Ni2Pd2Sn3 (Amm2)

This crystal was derived from Ni2Cu2Sn3 (Cm; itself made from Cu by substitution) by replacing Cu by Pd.

Method
The geometry is from PBEsol (our DFT code, 420 eV cutoff) under symmetry constraints. Values from the machine-learned potential PET-OMat-S, r2SCAN (our DFT code) and LDA (VASP) follow a separate relaxation.

Computing times, on virtual CPUs of a shared AMD EPYC server
Method | k-points | One run
PBEsol (our DFT code) | 9×9×9 | 97 s on 1 CPU
LDA (VASP) | 9×9×9 | not given
r2SCAN (our DFT code) | 9×9×9 | 86 s on 1 CPU
PET-OMat-S | n/a | under 1 s on 1 CPU
One run is the wall time to compute the 7-atom cell from scratch, at fixed geometry with those k-points, plus any analysis of its bands, orbitals and charges, which differs between methods.

A machine-learned potential finds that this structure, once disturbed, distorts and gains at least 47 meV per atom. The properties listed below are for a state with no moment on Ni. The density of states is a broadened average over interpolated bands, and can be 20% or more from the value at the Fermi level itself.

Structure
The crystal is orthorhombic (Amm2). Its primitive cell in fractional coordinates:
a, b, c = 3.896, 3.683, 8.676 Å; α, β, γ = 102.25°, 90°, 90°
Ni 0.2143 0.3748 0.7495
Ni 0.7143 0.8782 0.7564
Pd 0.2143 0.1374 0.2748
Pd 0.7143 0.258 0.5161
Sn 0.2143 0.9778 0.9556
Sn 0.7143 0.6048 0.2096
Sn 0.2143 0.769 0.538

Stability
At 0 K, PBEsol finds no imaginary vibration at the zone centre, though r2SCAN finds a vibration that is very soft or unstable.

Properties
Property | PBEsol | PET-OMat-S | r2SCAN | LDA
Formation energy (eV/atom) | −0.239 | −0.203 | −0.148 | −0.251
Volume per atom (Å³) | 17.38 | 18.23 | 17.83 | 16.97
Bulk modulus (GPa) | 112 | n/a | n/a | n/a
Density of states at E_F (states/eV per atom) | 0.50 | n/a | 0.48 | 0.48
Shear modulus (GPa) | 30 | n/a | n/a | n/a
Debye temperature from elasticity (K) | 233 | n/a | n/a | n/a
Highest phonon at Γ (cm⁻¹) | 227 | 211 | 223 | n/a

It has no band gap in PBEsol, and the states at the Fermi level are mainly Ni d and Sn p. VdW-DF2 in the program VASP disagrees on the volume per atom, giving 20.99 Å³.